Relaxed structures: ZnO

In ZnO, every Zn atom was replaced by Mg, Ni or Cu. Each began in the structure of ZnO, and the atoms and the lattice relaxed within its symmetry.

NiO (R3m), spin-polarized, unstable to distortion according to a learned potential, relaxed in r2SCAN (VASP) (doubtful: two programs disagree under PBEsol):
{"group": "R3m", "cell": {"a": 3.05, "c": 24.673}, "sites": [["Ni", "3a", 0, 0, 0.5529], ["Ni", "3a", 0, 0, 0.7731], ["Ni", "3a", 0, 0, 0.9989], ["O", "3a", 0, 0, 0.4743], ["O", "3a", 0, 0, 0.6947], ["O", "3a", 0, 0, 0.9213]]}

NiO (R3m), spin-polarized, unstable to distortion according to a learned potential, relaxed in PBEsol (VASP) (doubtful: two programs disagree under PBEsol):
{"group": "R3m", "cell": {"a": 3.064, "c": 23.559}, "sites": [["Ni", "3a", 0, 0, 0.0004], ["Ni", "3a", 0, 0, 0.2246], ["Ni", "3a", 0, 0, 0.4459], ["O", "3a", 0, 0, 0.0819], ["O", "3a", 0, 0, 0.3052], ["O", "3a", 0, 0, 0.527]]}

MgO (R3m), held on the lattice of ZnO, relaxed in r2SCAN (VASP):
{"group": "R3m", "cell": {"a": 3.236, "c": 23.58}, "sites": [["Mg", "3a", 0, 0, 0.0003], ["Mg", "3a", 0, 0, 0.2217], ["Mg", "3a", 0, 0, 0.4442], ["O", "3a", 0, 0, 0.0843], ["O", "3a", 0, 0, 0.3064], ["O", "3a", 0, 0, 0.5282]]}

MgO (R3m), held on the lattice of ZnO, relaxed in PBEsol (VASP):
{"group": "R3m", "cell": {"a": 3.232, "c": 23.582}, "sites": [["Mg", "3a", 0, 0, 0.0003], ["Mg", "3a", 0, 0, 0.2217], ["Mg", "3a", 0, 0, 0.4442], ["O", "3a", 0, 0, 0.0842], ["O", "3a", 0, 0, 0.3064], ["O", "3a", 0, 0, 0.5281]]}
